Relaxed structures: ScN

In ScN, a fraction x of the Sc atoms was replaced by In. Every composition used one cell of 8 atoms with 4 of these sites, and the atoms and the lattice relaxed.

ScN (Fm-3m), relaxed in LAK (VASP):
{"group": "Fm-3m", "cell": {"a": 4.538}, "sites": [["N", "4b", 0, 0, 0.5], ["Sc", "4a", 0, 0, 0]]}

Sc3InN4 (Pm-3m), relaxed in r2SCAN (our DFT code):
{"group": "Pm-3m", "cell": {"a": 4.543}, "sites": [["In", "1a", 0, 0, 0], ["N", "1b", 0.5, 0.5, 0.5], ["N", "3d", 0, 0, 0.5], ["Sc", "3c", 0, 0.5, 0.5]]}

Sc3InN4 (Pm-3m), relaxed in LAK (VASP):
{"group": "Pm-3m", "cell": {"a": 4.582}, "sites": [["In", "1a", 0, 0, 0], ["N", "1b", 0.5, 0.5, 0.5], ["N", "3d", 0, 0, 0.5], ["Sc", "3c", 0, 0.5, 0.5]]}

ScIn3N4 (Pm-3m), relaxed in r2SCAN (our DFT code):
{"group": "Pm-3m", "cell": {"a": 4.622}, "sites": [["In", "3c", 0, 0.5, 0.5], ["N", "1b", 0.5, 0.5, 0.5], ["N", "3d", 0, 0, 0.5], ["Sc", "1a", 0, 0, 0]]}

ScIn3N4 (Pm-3m), relaxed in LAK (VASP):
{"group": "Pm-3m", "cell": {"a": 4.667}, "sites": [["In", "3c", 0, 0.5, 0.5], ["N", "1b", 0.5, 0.5, 0.5], ["N", "3d", 0, 0, 0.5], ["Sc", "1a", 0, 0, 0]]}

ScIn3N4 (Pm-3m), relaxed in LDA (SIESTA):
{"group": "Pm-3m", "cell": {"a": 4.598}, "sites": [["In", "3c", 0, 0.5, 0.5], ["N", "1b", 0.5, 0.5, 0.5], ["N", "3d", 0, 0, 0.5], ["Sc", "1a", 0, 0, 0]]}

InN (Fm-3m), relaxed in LAK (VASP):
{"group": "Fm-3m", "cell": {"a": 4.705}, "sites": [["In", "4a", 0, 0, 0], ["N", "4b", 0, 0, 0.5]]}
